Relaxed structures: Ni2CuSn

Films of Ni2CuSn with (001) faces were cut to different thicknesses. Each has the bulk's composition, and bare surfaces. Indices refer to the conventional cell of the ordered crystal (Cmcm). On the hexagonal axes of the simpler crystal in which Ni and Cu aren't told apart, (001) is of the type {0001}. The in-plane lattice was held at the bulk's, and all atoms relaxed.

The (001) surface of Ni2CuSn (Cmcm), 4.3 Å film, relaxed in PBE (Quantum ESPRESSO):
8
Lattice="5.3259 0.0003 0 -2.5568 4.672 0 0 0 15.1549" pbc="T T F"
Sn 2.646 1.588 6.245
Cu -1.302 3.928 6.492
Ni -0.032 1.605 6.672
Ni 1.346 3.929 6.672
Ni 1.423 0.743 8.482
Ni 2.801 3.067 8.482
Cu 4.071 0.744 8.662
Sn 0.123 3.084 8.91

The (001) surface of Ni2CuSn (Cmcm), 6.5 Å film, relaxed in PBE (Quantum ESPRESSO):
12
Lattice="5.3259 0.0003 0 -2.5568 4.672 0 0 0 17.3097" pbc="T T F"
Sn 2.631 1.597 6.306
Cu -1.346 3.954 6.519
Ni -0.032 1.548 6.599
Ni 1.396 3.958 6.599
Ni 1.401 0.737 8.655
Cu 4.107 0.723 8.655
Sn 0.123 3.084 8.655
Ni 2.795 3.09 8.655
Ni -0.032 1.548 10.711
Ni 1.396 3.958 10.711
Cu -1.346 3.954 10.79
Sn 2.631 1.597 11.004

The (001) surface of Ni2CuSn (Cmcm), 8.6 Å film, relaxed in PBE (Quantum ESPRESSO):
16
Lattice="5.3259 0.0003 0 -2.5568 4.672 0 0 0 19.4646" pbc="T T F"
Sn 2.643 1.591 6.275
Cu -1.33 3.945 6.493
Ni -0.029 1.581 6.609
Ni 1.368 3.939 6.609
Ni 1.385 0.726 8.594
Ni 2.797 3.109 8.594
Cu 4.159 0.692 8.675
Sn 0.132 3.078 8.721
Sn 2.637 1.594 10.744
Cu -1.39 3.981 10.79
Ni -0.028 1.564 10.87
Ni 1.384 3.946 10.87
Ni 1.401 0.734 12.855
Ni 2.798 3.091 12.855
Cu 4.099 0.727 12.972
Sn 0.126 3.082 13.189
